PbSi4CGe4 (Imm2)

This crystal was derived from SnSi4CGe4 (Imm2; itself made from SiGe by substitution) by replacing Sn by Pb.

Method
Our DFT code relaxed the cell in r2SCAN, with our DFT code's soft PAW datasets, plane waves to 500 eV, Gaussian smearing of 0.1 eV. A copy was also relaxed with PBE (our DFT code) and the machine-learned potential MACE-MPA-0.

Computing times, on virtual CPUs of a shared Intel Xeon (Granite Rapids) server
Method | k-points | One run
r2SCAN (our DFT code) | 8×8×8 | 3 min on 4 CPUs
r2SCAN (VASP) | 8×8×8 | not given
PBE (our DFT code) | 8×8×8 | 2.7 min on 2 CPUs
r2SCAN+rVV10 (our DFT code) | 8×8×8 | 6.3 min on 1 CPU
MACE-MPA-0 | n/a | under 1 s on 1 CPU
One run is the wall time to compute the 10-atom cell from scratch, at fixed geometry with those k-points, plus any analysis of its bands, orbitals and charges, which differs between methods.

The density of states is a broadened average over interpolated bands, and can be 20% or more from the value at the Fermi level itself. The formation energy's elemental references include diamond-cubic C.

Structure
Orthorhombic, Imm2 (No. 44), with a = 3.778 Å, b = 3.915 Å, c = 27.844 Å
C 2b (1/2, 0, 0.1643)
Si 2a (0, 0, 0.9986), 2a (0, 0, 0.1954), 2a (0, 0, 0.7956), 2a (0, 0, 0.3967)
Ge 2b (0, 1/2, 0.0470), 2b (0, 1/2, 0.2446), 2b (1/2, 0, 0.3452), 2b (0, 1/2, 0.4464)
Pb 2a (0, 0, 0.6162)

Stability
At 0 K, MACE-MPA-0 finds no imaginary vibration in a supercell of 40 atoms. In r2SCAN it is unstable against its elements.

Properties
Property | Method and value
Formation energy (eV/atom) | r2SCAN gives 0.308, PBE gives 0.321, MACE-MPA-0 gives 0.269
Volume per atom (Å³) | r2SCAN gives 20.59, PBE gives 21.20, MACE-MPA-0 gives 20.97
Bulk modulus (GPa) | MACE-MPA-0 gives 70
Density of states at E_F (states/eV per atom) | r2SCAN gives 0.13, PBE gives 0.14

It has no band gap in r2SCAN. The tight-binding model GFN1-xTB has no result, as it failed a test of convergence.